Orthorhombic TiTaGe2 from first principles

TiTaGe2 was built from TiNbGe2 (Pmm2; itself made from TiSi by substitution) by replacing Nb by Ta.

We optimised the atoms and lattice with plane-wave PBEsol in VASP, keeping the symmetry. For comparison we relaxed it with the machine-learned potential PET-OMat-S.

Computing times, on virtual CPUs of a shared server
Method | k-points | One run
PBEsol (VASP) | 12×12×5 | 3.2 min on 1 CPU
SCAN (VASP) | 12×12×5 | 5.7 min on 2 CPUs
PET-OMat-S | n/a | under 1 s on 1 CPU
One run is the wall time to compute the 4-atom cell from scratch, at fixed geometry with those k-points, plus any analysis of its bands, orbitals and charges, which differs between methods.

A machine-learned potential finds that this structure, once disturbed, distorts and gains at least 19 meV per atom. The density of states is a broadened average over interpolated bands, and can be 20% or more from the value at the Fermi level itself. The Fermi velocity is from interpolated bands, which at times puts it 10 to 20% too low.

The crystal is orthorhombic (Cmmm). Its primitive cell in extended XYZ format, in Å:
4
Lattice="2.3491 0 1.7976 -2.3491 0 1.7976 0 -7.5894 0" pbc="T T T"
Ti 2.111 0 1.798
Ge -0.238 -1.841 1.798
Ge -0.238 -5.748 1.798
Ta 2.111 -3.795 1.798

Method | Formation energy (eV/atom) | Volume per atom (Å³) | Density of states at E_F (states/eV per atom) | Mean Fermi velocity (10⁵ m/s)
PBEsol | −0.345 | 16.02 | 0.51 | 4.4
PET-OMat-S | −0.271 | 16.69 | n/a | n/a

It has no band gap in PBEsol, and the states at the Fermi level are mainly Ti d and Ta d.

At 0 K, PET-OMat-S finds it unstable, with imaginary vibration at the zone centre (down to 38i cm⁻¹).